Monoclinic Sc4SnGeSe2 from first principles

Sc4SnGeSe2 was built from Sc2GeSe (R-3m) by replacing 50% of the Ge by Sn in an ordered pattern.

Method
The geometry is from r2SCAN (VASP, 500 eV cutoff) under symmetry constraints. Values from PBEsol (VASP), the machine-learned potential PET-OMAD-S and LAK (VASP) follow a separate relaxation.

Computing times, on virtual CPUs of a shared AMD EPYC server
Method | k-points | One run
r2SCAN (VASP) | 6×9×5 | 3.3 min on 8 CPUs
PBEsol (VASP) | 6×9×5 | 2.4 min on 6 CPUs
LAK (VASP) | 6×9×5 | 3.6 min on 16 CPUs
PET-OMAD-S | n/a | under 1 s on 1 CPU
One run is the wall time to compute the 8-atom cell from scratch, at fixed geometry with those k-points, plus any analysis of its bands, orbitals and charges, which differs between methods.

Optical values are for the mean permittivity over polarisations, from direct transitions, broadened by 0.1 eV or more, and lack excitons, local fields and phonons. They have a k-mesh of their own (10×14×8), which can leave them a few per cent off. Free electrons have Gaussian fillings of 0.2 eV here, and an assumed damping of 0.1 eV. In tests on known metals, the reflectance of orange or red light was typically 5 points off, but up to 30 in coloured ones such as copper and gold. In tests on known crystals, the index and extinction at 193 nm were typically 0.1 off, and at times 0.6. The density of states is a broadened average over interpolated bands, and can be 20% or more from the value at the Fermi level itself.

Properties
Property | Method and value
Formation energy (eV/atom) | r2SCAN gives −1.321, PBEsol gives −1.200, PET-OMAD-S gives −1.218, LAK gives −1.128
Volume per atom (Å³) | r2SCAN gives 22.06, PBEsol gives 21.11, PET-OMAD-S gives 21.07, LAK gives 22.78
Reflectance at 589 nm (%) | r2SCAN gives 43.7, PBEsol gives 47.6
Refractive index at 589 nm | r2SCAN gives 3.01, PBEsol gives 2.91
Extinction coefficient at 193 nm | r2SCAN gives 1.79, PBEsol gives 1.87
Bulk modulus (GPa) | PET-OMAD-S gives 75
Density of states at E_F (states/eV per atom) | r2SCAN gives 0.23, PBEsol gives 0.32, LAK gives 0.24

It has no band gap in r2SCAN, and the states at the Fermi level are mainly Sc d.

Stability
At 0 K, PET-OMAD-S finds no imaginary vibration in a supercell of 64 atoms.

Structure
Monoclinic, P2/m (No. 10), with a = 6.852 Å, b = 3.918 Å, c = 6.951 Å, β = 109.0°
Sc 2m (0.238, 0, 0.748), 2n (0.237, 1/2, 0.241)
Ge 1a (0, 0, 0)
Sn 1e (1/2, 1/2, 0)
Se 1f (0, 1/2, 1/2), 1g (1/2, 0, 1/2)